Computed properties of C14H18Cu2Cl4N2 (C2/m)

C14H18Cu2Cl4N2 was modelled from C14H18Au2Cl4N2 (C2/m) by replacing Au by Cu.

We optimised the atoms and lattice with plane-wave HSE06+D3 in VASP, keeping the symmetry. For comparison we relaxed it with r2SCAN+D3(BJ) (our DFT code).

Computing times, on virtual CPUs of a shared AMD EPYC server
Method | k-points | One run
HSE06+D3 (VASP) | 3×3×2 | not given
r2SCAN+D3(BJ) (our DFT code) | 4×4×3 | 2.2 min on 1 CPU
v2-sregTM (VASP) | 4×4×3 | not given
HISS (our DFT code) | 2×2×2 | 2.1 min on 1 CPU
One run is the wall time to compute the 40-atom cell from scratch, at fixed geometry with those k-points, plus any analysis of its bands, orbitals and charges, which differs between methods. Semilocal runs correct the energies, forces and stresses of HSE06+D3 (VASP) for a coarse k-mesh, and a single run's time leaves them out.

A machine-learned potential finds that this structure, once disturbed, distorts and gains at least 8 meV per atom. The formation energy's elemental references include diamond-cubic C. HSE06+D3 (VASP): In tests on layered crystals, this functional mostly had a layer's own lattice within 1%, but put the layers 2 to 3% too far apart. The HSE06+D3 k-mesh is coarse, which can put its gap about 0.05 eV off.

data_C14H18Cu2Cl4N2
_symmetry_space_group_name_H-M 'C2/m'
_symmetry_Int_Tables_number 12
_cell_length_a 17.326
_cell_length_b 6.797
_cell_length_c 8.15
_cell_angle_alpha 90
_cell_angle_beta 111.32
_cell_angle_gamma 90
loop_
_atom_site_label
_atom_site_fract_x
_atom_site_fract_y
_atom_site_fract_z
H1 0.4204 0.1304 0.0058
H2 0.4882 0 0.187
H3 0.7351 0 0.0842
H4 0.1531 0 0.038
H5 0.1942 0 0.3666
H6 0.1795 0.37 0.3521
H7 0.5878 0 0.3248
C1 0.4264 0 0.0876
C2 0.362 0 0.168
C3 0.2797 0 0.0566
C4 0.2176 0 0.1249
C5 0.2403 0 0.3057
C6 0.3235 0 0.4126
C7 0.3456 0 0.6068
N1 0.3841 0 0.3452
Cl1 0.1326 0 0.6243
Cl2 0.0117 0 0.2454
Cu1 0 0.5 0.5
Cu2 0 0 0.5

Band gap (eV): HSE06+D3 gives 1.45, r2SCAN+D3(BJ) gives 0.14
Formation energy (eV/atom): r2SCAN+D3(BJ) gives −0.199
Volume per atom (Å³): HSE06+D3 gives 11.18, r2SCAN+D3(BJ) gives 10.68

At 0 K, rVV10 in our DFT code finds it unstable, with imaginary vibration at the zone centre (down to 255i cm⁻¹).